Relaxed structures: TiAuAl2

In TiAuAl2, a fraction x of the Al atoms was replaced by Ga. Every composition used one cell of 8 atoms with 4 of these sites, and the atoms and the lattice relaxed.

TiAuAl2 (P4/mmm), relaxed in PBEsol (GPAW):
{"group": "P4/mmm", "cell": {"a": 4.046, "c": 3.814}, "sites": [["Al", "2e", 0, 0.5, 0.5], ["Au", "1c", 0.5, 0.5, 0], ["Ti", "1a", 0, 0, 0]]}

Ti2Au2Al3Ga (Fmmm), relaxed in PBEsol (GPAW):
{"group": "Fmmm", "cell": {"a": 7.641, "b": 8.005, "c": 8.176}, "sites": [["Al", "4b", 0, 0, 0.5], ["Al", "8c", 0, 0.25, 0.25], ["Au", "8d", 0.25, 0, 0.25], ["Ga", "4a", 0, 0, 0], ["Ti", "8e", 0.25, 0.25, 0]]}

TiAuAlGa (Pmmm), relaxed in r2SCAN (VASP):
{"group": "Pmmm", "cell": {"a": 3.851, "b": 3.957, "c": 4.138}, "sites": [["Al", "1d", 0.5, 0, 0.5], ["Au", "1g", 0, 0.5, 0.5], ["Ga", "1f", 0.5, 0.5, 0], ["Ti", "1a", 0, 0, 0]]}

TiAuAlGa (Pmmm), relaxed in PBEsol (GPAW):
{"group": "Pmmm", "cell": {"a": 3.826, "b": 3.953, "c": 4.139}, "sites": [["Al", "1d", 0.5, 0, 0.5], ["Au", "1g", 0, 0.5, 0.5], ["Ga", "1f", 0.5, 0.5, 0], ["Ti", "1a", 0, 0, 0]]}

Ti2Au2AlGa3 (Fmmm), relaxed in PBEsol (GPAW):
{"group": "Fmmm", "cell": {"a": 7.646, "b": 7.998, "c": 8.21}, "sites": [["Al", "4a", 0, 0, 0], ["Au", "8e", 0.25, 0.25, 0], ["Ga", "4b", 0, 0, 0.5], ["Ga", "8c", 0, 0.25, 0.25], ["Ti", "8d", 0.25, 0, 0.25]]}

TiAuGa2 (P4/mmm), relaxed in PBEsol (GPAW):
{"group": "P4/mmm", "cell": {"a": 4.059, "c": 3.818}, "sites": [["Au", "1c", 0.5, 0.5, 0], ["Ga", "2e", 0, 0.5, 0.5], ["Ti", "1a", 0, 0, 0]]}
